Tetragonal Rb2MgF2I2 from first principles

This crystal was derived from Rb2CaCl2I2 (I4/mmm) by replacing Cl by F, then replacing Ca by Mg.

We optimised the atoms and lattice with plane-wave PBEsol in VASP, keeping the symmetry. We then ran the hybrid HSE06 (Quantum ESPRESSO) on the result. For comparison we relaxed it with the machine-learned potential SevenNet-0 and r2SCAN (VASP).

Computing times, on virtual CPUs of a shared Intel Xeon server
Method | k-points | One run
PBEsol (VASP) | 6×6×6 | not given
r2SCAN (VASP) | 6×6×6 | not given
OFR2 (VASP) | 6×6×6 | not given
DD-r2SCANH (VASP) | 3×3×3 | not given
HSE06 (Quantum ESPRESSO) | 3×3×3 | 12 min on 16 CPUs
SevenNet-0 | n/a | under 1 s on 1 CPU
One run is the wall time to compute the 7-atom cell from scratch, at fixed geometry with those k-points, plus any analysis of its bands, orbitals and charges, which differs between methods. One run of DD-r2SCANH (VASP) leaves out the run for its permittivity.

A machine-learned potential finds that this structure, once disturbed, distorts and gains at least 90 meV per atom. Spin-orbit coupling is left out of the properties listed below, though the crystal holds I. The formation energy's elemental references include the I2 molecule.

Property | PBEsol | HSE06 | SevenNet-0 | r2SCAN
Band gap (eV) | 3.31 | 4.60 | n/a | 4.09
Formation energy (eV/atom) | −2.206 | n/a | −2.156 | −2.401
Volume per atom (Å³) | 25.96 | n/a | 29.07 | 26.81
Bulk modulus (GPa) | 19 | n/a | 13 | 20
Harmonic-mean electron mass (m_e) | 0.364 | n/a | n/a | 0.404
Harmonic-mean hole mass (m_e) | n/a | n/a | n/a | 1.00
Shear modulus (GPa) | 9 | n/a | 7 | 9
Highest TO phonon at Γ (cm⁻¹) | 301 | n/a | 262 | 315

In PBEsol the gap is direct; the valence edge is mainly I p. The hybrid DD-r2SCANH in the program VASP disagrees on the band gap, giving 6.05 eV.

At 0 K, PBEsol finds it unstable, with imaginary vibration at the zone centre (down to 190i cm⁻¹).

Tetragonal, I4/mmm (No. 139), with a = 4.573 Å, c = 17.376 Å
F 4c (0, 1/2, 0)
Mg 2a (0, 0, 0)
Rb 4e (0, 0, 0.3933)
I 4e (0, 0, 0.1652)